Ba2SrHf2O7 (I4/mmm)

The starting structure is a calculated one from the Alexandria database (agm004590946).

How was it computed?
Structure relaxed by HSE06 in our DFT code. Relaxed separately: r2SCAN (our DFT code) and the hybrid HISS+SOC (our DFT code).

Computing times, on virtual CPUs of a shared AMD EPYC server
Method | k-points | One run
HSE06 (our DFT code) | 4×4×4 | 1.7 min on 2 CPUs
r2SCAN (our DFT code) | 6×6×6 | 66 s on 1 CPU
MS2 (VASP) | 6×6×6 | not given
HISS+SOC (our DFT code) | 4×4×4 | 3 min on 16 CPUs
HSE06+BSE (VASP) | 5×5×5 | not given
One run is the wall time to compute the 12-atom cell from scratch, at fixed geometry with those k-points, plus any analysis of its bands, orbitals and charges, which differs between methods. Semilocal runs correct the energies, forces and stresses of HSE06 (our DFT code) and HISS+SOC (our DFT code) for a coarse k-mesh, and a single run's time leaves them out. The time of a method with +BSE in its name includes its semilocal bands and screening, but not the run whose gap it borrows.

HISS is a doubly range-separated hybrid on PBE, with exact exchange only at middle range. The HSE06 k-mesh is coarse, which can put its gap about 0.05 eV off.

Where are the atoms?
The crystal is tetragonal (I4/mmm). Its primitive cell in POSCAR format:
Ba2SrHf2O7
1.0
0 -4.1462 0
-4.1462 0 0
2.0731 -2.0731 -10.8232
O Sr Ba Hf
7 1 2 2
Direct
0.5 0.5 0
0.3079 0.6921 0.3842
0.6921 0.3079 0.6158
0.5934 0.9066 0.8133
0.4066 0.0934 0.1867
0.0934 0.4066 0.8133
0.9066 0.5934 0.1867
0 0 0
0.1857 0.8143 0.6287
0.8143 0.1857 0.3713
0.4046 0.5954 0.1908
0.5954 0.4046 0.8092

Hf has 6 O at 2.07 to 2.09 Å.

What does the calculation predict?
Property | Method and value
Band gap (eV) | HSE06 gives 5.19, r2SCAN gives 4.17, HISS+SOC gives 5.86
Formation energy (eV/atom) | HSE06 gives −3.309, r2SCAN gives −3.505
Volume per atom (Å³) | HSE06 gives 15.50, r2SCAN gives 15.53, HISS+SOC gives 15.37
Harmonic-mean electron mass (m_e) | r2SCAN gives 0.797, HISS+SOC gives 0.762

In HSE06 the gap is indirect. Local-orbital WC in the program SIESTA disagrees on the harmonic-mean electron mass, giving 0.481 m_e. PBEsol in our DFT code disagrees on the harmonic-mean electron mass, giving 0.496 m_e. Excitons were added by the Bethe-Salpeter equation (HSE06+BSE, in VASP), on PBEsol bands moved rigidly to the gap of HSE06. In tests, such excitons' binding energies lay up to 35% above those of published calculations. The ions are held still. In a polar crystal their screening weakens the real binding, at times severalfold if it is well under 1 eV. The equation's k-mesh and limited bands can put its refractive index 5% off, or 10% near the absorption edge. HSE06's gap is often 1 to 3 eV too narrow in a wide-gap crystal, and about 1 eV in a thin film, which puts the excitons too low by as much, and an index up to 15% too high. In HSE06+BSE, the lowest direct exciton's binding energy is 0.48 eV, the lowest bright exciton's energy is 4.84 eV and the mean refractive index at 589 nm is 2.12. The binding energy counts from the smallest direct gap, and that exciton is bright.

What is known of its stability?
At 0 K, HSE06 finds no imaginary vibration at the zone centre, though PBEsol in our DFT code finds a vibration that is very soft or unstable.